Crystal record: NiWO4 (P21/c)

The starting structure is a calculated one from the Alexandria database (agm005783444).

Method
The geometry is from r2SCAN (VASP, 520 eV cutoff) under symmetry constraints. Single-point runs followed with the hybrid HSE06 (VASP). Values from PBEsol (Quantum ESPRESSO) follow a separate relaxation.

Computing times, on virtual CPUs of a shared Intel Xeon server
Method | k-points | One run
r2SCAN (VASP) | 5×5×5 | not given
r2SCAN (GPAW) | 5×5×5 | 9 min on 8 CPUs
PBEsol (Quantum ESPRESSO) | 5×5×5 | not given
HSE06 (VASP) | 3×3×3 | not given
PBEsol+DMFT (w2dynamics) | 8×8×8 | not given
One run is the wall time to compute the 12-atom cell from scratch, at fixed geometry with those k-points, plus any analysis of its bands, orbitals and charges, which differs between methods. DMFT's k-points and times are for primitive cells, which can have fewer atoms, and one run covers its bands and all the iterations of its loop.

Spin-orbit coupling is left out of the properties listed below, though the crystal holds W. Bulk NiWO4 was computed with parallel spins. At its relaxed geometry under PBEsol, one antiparallel start ends within 15 meV per magnetic atom, so the true order is left open.

Structure
The crystal is monoclinic (P21/c). Its primitive cell in fractional coordinates:
a, b, c = 5.514, 4.679, 5.545 Å; α, β, γ = 90°, 114.5°, 90°
O 0.1746 0.1919 0.3743
O 0.8254 0.8081 0.6257
O 0.8254 0.6919 0.1257
O 0.1746 0.3081 0.8743
O 0.3607 0.7109 0.6703
O 0.6394 0.2891 0.3297
O 0.6394 0.2109 0.8297
O 0.3607 0.7891 0.1703
Ni 0 0 0
Ni 0 0.5 0.5
W 0.5 0 0.5
W 0.5 0.5 0

Stability
At 0 K, PBEsol in the program VASP finds it unstable, with imaginary vibration at the zone centre (down to 73i cm⁻¹).

Properties
Method | Band gap (eV) | Formation energy (eV/atom) | Spin moment per atom (μB) | Volume per atom (Å³)
r2SCAN | 0.08 | −1.921 | 0.33 | 10.85
HSE06 | 1.21 | n/a | 0.33 | n/a
PBEsol | 0.00 | −1.635 | 0.33 | 10.60

The r2SCAN gap is so narrow that the bands may be crossed or inverted. Dynamical mean-field theory (PBEsol+DMFT in w2dynamics; U = 8.9 eV and J = 0.93 eV on Ni d; a static U of 8 eV on O p) describes the paramagnet at 600 K. Such results depend on U and J, and a gap is typically 0.6 eV off. The paramagnet is an insulator, whose states are 54% Ni d just below the gap and 1% just above. It has a gap of about 1.0 eV and unscreened d moments of up to 1.8 μB.

Experiment
A sample of this composition has been made, with a cell that fits P2/c (quoted by Prosnikov et al., 2017).